Tl5GaBi6 (I4/mmm)

Tl5GaBi6 was built from Tl5InBi6 (I4/mmm; itself made from TlBi by substitution) by replacing In by Ga.

Method
We optimised the atoms and lattice with plane-wave PBEsol in VASP, keeping the symmetry. For comparison we relaxed it with the machine-learned potential PET-OMAD-S.

Computing times, on virtual CPUs of a shared server
Method | k-points | One run
PBEsol (VASP) | 5×5×5 | 2.6 min on 2 CPUs
PET-OMAD-S | n/a | under 1 s on 1 CPU
One run is the wall time to compute the 12-atom cell from scratch, at fixed geometry with those k-points, plus any analysis of its bands, orbitals and charges, which differs between methods.

A machine-learned potential finds that this structure, once disturbed, distorts and gains at least 98 meV per atom. The density of states is a broadened average over interpolated bands, and can be 20% or more from the value at the Fermi level itself. In a related crystal, the density of states within 0.4 eV of E_F still moved on a denser k-mesh.

Properties
Property | Method and value
Formation energy (eV/atom) | PBEsol gives 0.060, PET-OMAD-S gives 0.053
Volume per atom (Å³) | PBEsol gives 29.01, PET-OMAD-S gives 28.76
Density of states within 0.4 eV of E_F (states/eV per atom) | PBEsol gives 0.52

It has no band gap in PBEsol, and the states at the Fermi level are mainly Bi p.

Stability
At 0 K, PET-OMAD-S finds a vibration that is very soft or unstable. In PBEsol it is unstable against its elements.

Structure
The crystal is tetragonal, I4/mmm (No. 139), with a = 5.855 Å, c = 20.310 Å. Its sites are Ga 2a (0, 0, 0); Tl 4e (0, 0, 0.1629), 4e (0, 0, 0.3323), 2b (0, 0, 1/2); Bi 8g (0, 1/2, 0.0799), 4d (0, 1/2, 1/4).